Relaxed structures: HgZn4SeTe4

In HgZn4SeTe4, every Hg atom was replaced by Be or Cd. Each began in the structure of HgZn4SeTe4, and the atoms and the lattice relaxed within its symmetry.

HgZn4SeTe4 (R3m), relaxed in PBEsol (our DFT code):
{"group": "R3m", "cell": {"a": 4.29, "c": 52.73}, "sites": [["Hg", "3a", 0, 0, 0.3001], ["Se", "3a", 0, 0, 0.5483], ["Te", "3a", 0, 0, 0.1519], ["Te", "3a", 0, 0, 0.3526], ["Te", "3a", 0, 0, 0.7522], ["Te", "3a", 0, 0, 0.9439], ["Zn", "3a", 0, 0, 0.1023], ["Zn", "3a", 0, 0, 0.502], ["Zn", "3a", 0, 0, 0.7025], ["Zn", "3a", 0, 0, 0.8941]]}

HgZn4SeTe4 (R3m), relaxed in LDA (CP2K):
{"group": "R3m", "cell": {"a": 4.26, "c": 52.408}, "sites": [["Hg", "3a", 0, 0, 0.6998], ["Se", "3a", 0, 0, 0.4517], ["Te", "3a", 0, 0, 0.0563], ["Te", "3a", 0, 0, 0.2477], ["Te", "3a", 0, 0, 0.6473], ["Te", "3a", 0, 0, 0.848], ["Zn", "3a", 0, 0, 0.106], ["Zn", "3a", 0, 0, 0.2975], ["Zn", "3a", 0, 0, 0.498], ["Zn", "3a", 0, 0, 0.8976]]}

BeZn4SeTe4 (R3m), relaxed in PBEsol (our DFT code):
{"group": "R3m", "cell": {"a": 4.168, "c": 51.068}, "sites": [["Be", "3a", 0, 0, 0.2984], ["Se", "3a", 0, 0, 0.5518], ["Te", "3a", 0, 0, 0.1521], ["Te", "3a", 0, 0, 0.3459], ["Te", "3a", 0, 0, 0.749], ["Te", "3a", 0, 0, 0.9509], ["Zn", "3a", 0, 0, 0.1009], ["Zn", "3a", 0, 0, 0.5041], ["Zn", "3a", 0, 0, 0.6979], ["Zn", "3a", 0, 0, 0.8993]]}

CdZn4SeTe4 (R3m), relaxed in PBEsol (our DFT code) (doubtful: two programs disagree under PBEsol):
{"group": "R3m", "cell": {"a": 4.283, "c": 52.755}, "sites": [["Cd", "3a", 0, 0, 0.7002], ["Se", "3a", 0, 0, 0.4516], ["Te", "3a", 0, 0, 0.056], ["Te", "3a", 0, 0, 0.2478], ["Te", "3a", 0, 0, 0.6475], ["Te", "3a", 0, 0, 0.848], ["Zn", "3a", 0, 0, 0.1057], ["Zn", "3a", 0, 0, 0.2975], ["Zn", "3a", 0, 0, 0.4979], ["Zn", "3a", 0, 0, 0.8977]]}

CdZn4SeTe4 (R3m), relaxed in LDA (CP2K):
{"group": "R3m", "cell": {"a": 4.254, "c": 52.405}, "sites": [["Cd", "3a", 0, 0, 0.2998], ["Se", "3a", 0, 0, 0.5484], ["Te", "3a", 0, 0, 0.152], ["Te", "3a", 0, 0, 0.3526], ["Te", "3a", 0, 0, 0.7523], ["Te", "3a", 0, 0, 0.9438], ["Zn", "3a", 0, 0, 0.1024], ["Zn", "3a", 0, 0, 0.5021], ["Zn", "3a", 0, 0, 0.7026], ["Zn", "3a", 0, 0, 0.8942]]}
